Relaxed structures: Al8NP7

Hydrostatic pressure was applied to Al8NP7. The atoms and the lattice relaxed at each pressure.

Al8NP7 (P-4m2), relaxed in PBEsol (VASP):
{"group": "P-4m2", "cell": {"a": 7.547, "c": 5.29}, "sites": [["Al", "4j", 0, 0.2572, 0.7385], ["Al", "4k", 0.2837, 0.5, 0.2128], ["N", "1b", 0.5, 0.5, 0], ["P", "1a", 0, 0, 0], ["P", "2g", 0, 0.5, 0.0074], ["P", "4i", 0.2622, 0.2622, 0.5]]}

Al8NP7 (P-4m2), relaxed in MS1 (VASP):
{"group": "P-4m2", "cell": {"a": 7.57, "c": 5.315}, "sites": [["Al", "4j", 0, 0.2568, 0.7384], ["Al", "4k", 0.2826, 0.5, 0.2141], ["N", "1b", 0.5, 0.5, 0], ["P", "1a", 0, 0, 0], ["P", "2g", 0, 0.5, 0.004], ["P", "4i", 0.2616, 0.2616, 0.5]]}

Al8NP7 (P-4m2), relaxed in AM05 (SIESTA):
{"group": "P-4m2", "cell": {"a": 7.575, "c": 5.315}, "sites": [["Al", "4j", 0, 0.257, 0.7389], ["Al", "4k", 0.2828, 0.5, 0.2139], ["N", "1b", 0.5, 0.5, 0], ["P", "1a", 0, 0, 0], ["P", "2g", 0, 0.5, 0.007], ["P", "4i", 0.2619, 0.2619, 0.5]]}

Al8NP7 (P-4m2), at 1.5 GPa, relaxed in r2SCAN (VASP):
{"group": "P-4m2", "cell": {"a": 7.511, "c": 5.268}, "sites": [["Al", "4j", 0, 0.2568, 0.7387], ["Al", "4k", 0.2832, 0.5, 0.2134], ["N", "1b", 0.5, 0.5, 0], ["P", "1a", 0, 0, 0], ["P", "2g", 0, 0.5, 0.0062], ["P", "4i", 0.2618, 0.2618, 0.5]]}

Al8NP7 (P-4m2), at 1.5 GPa, relaxed in PBEsol (VASP):
{"group": "P-4m2", "cell": {"a": 7.51, "c": 5.262}, "sites": [["Al", "4j", 0, 0.2572, 0.7384], ["Al", "4k", 0.2838, 0.5, 0.2125], ["N", "1b", 0.5, 0.5, 0], ["P", "1a", 0, 0, 0], ["P", "2g", 0, 0.5, 0.0082], ["P", "4i", 0.2623, 0.2623, 0.5]]}

Al8NP7 (P-4m2), at 1.5 GPa, relaxed in MS1 (VASP):
{"group": "P-4m2", "cell": {"a": 7.533, "c": 5.288}, "sites": [["Al", "4j", 0, 0.2568, 0.7383], ["Al", "4k", 0.2826, 0.5, 0.2137], ["N", "1b", 0.5, 0.5, 0], ["P", "1a", 0, 0, 0], ["P", "2g", 0, 0.5, 0.0046], ["P", "4i", 0.2617, 0.2617, 0.5]]}

Al8NP7 (P-4m2), at 3 GPa, relaxed in r2SCAN (VASP):
{"group": "P-4m2", "cell": {"a": 7.477, "c": 5.243}, "sites": [["Al", "4j", 0, 0.2568, 0.7386], ["Al", "4k", 0.2832, 0.5, 0.2131], ["N", "1b", 0.5, 0.5, 0], ["P", "1a", 0, 0, 0], ["P", "2g", 0, 0.5, 0.0069], ["P", "4i", 0.2619, 0.2619, 0.5]]}

Al8NP7 (P-4m2), at 3 GPa, relaxed in PBEsol (VASP):
{"group": "P-4m2", "cell": {"a": 7.475, "c": 5.234}, "sites": [["Al", "4j", 0, 0.2572, 0.7383], ["Al", "4k", 0.2838, 0.5, 0.2121], ["N", "1b", 0.5, 0.5, 0], ["P", "1a", 0, 0, 0], ["P", "2g", 0, 0.5, 0.009], ["P", "4i", 0.2624, 0.2624, 0.5]]}

Al8NP7 (P-4m2), at 3 GPa, relaxed in MS1 (VASP):
{"group": "P-4m2", "cell": {"a": 7.498, "c": 5.262}, "sites": [["Al", "4j", 0, 0.2567, 0.7382], ["Al", "4k", 0.2827, 0.5, 0.2134], ["N", "1b", 0.5, 0.5, 0], ["P", "1a", 0, 0, 0], ["P", "2g", 0, 0.5, 0.0053], ["P", "4i", 0.2619, 0.2619, 0.5]]}

Al8NP7 (P-4m2), at 6 GPa, relaxed in r2SCAN (VASP):
{"group": "P-4m2", "cell": {"a": 7.415, "c": 5.195}, "sites": [["Al", "4j", 0, 0.2568, 0.7384], ["Al", "4k", 0.2833, 0.5, 0.2125], ["N", "1b", 0.5, 0.5, 0], ["P", "1a", 0, 0, 0], ["P", "2g", 0, 0.5, 0.0082], ["P", "4i", 0.2621, 0.2621, 0.5]]}

Al8NP7 (P-4m2), at 6 GPa, relaxed in PBEsol (VASP):
{"group": "P-4m2", "cell": {"a": 7.411, "c": 5.184}, "sites": [["Al", "4j", 0, 0.2572, 0.7381], ["Al", "4k", 0.2839, 0.5, 0.2115], ["N", "1b", 0.5, 0.5, 0], ["P", "1a", 0, 0, 0], ["P", "2g", 0, 0.5, 0.0104], ["P", "4i", 0.2626, 0.2626, 0.5]]}

Al8NP7 (P-4m2), at 6 GPa, relaxed in MS1 (VASP):
{"group": "P-4m2", "cell": {"a": 7.434, "c": 5.215}, "sites": [["Al", "4j", 0, 0.2567, 0.738], ["Al", "4k", 0.2829, 0.5, 0.2128], ["N", "1b", 0.5, 0.5, 0], ["P", "1a", 0, 0, 0], ["P", "2g", 0, 0.5, 0.0066], ["P", "4i", 0.2621, 0.2621, 0.5]]}

Al8NP7 (P-4m2), at 6 GPa, relaxed in AM05 (SIESTA):
{"group": "P-4m2", "cell": {"a": 7.431, "c": 5.205}, "sites": [["Al", "4j", 0, 0.257, 0.7385], ["Al", "4k", 0.2831, 0.5, 0.2125], ["N", "1b", 0.5, 0.5, 0], ["P", "1a", 0, 0, 0], ["P", "2g", 0, 0.5, 0.01], ["P", "4i", 0.2623, 0.2623, 0.5]]}
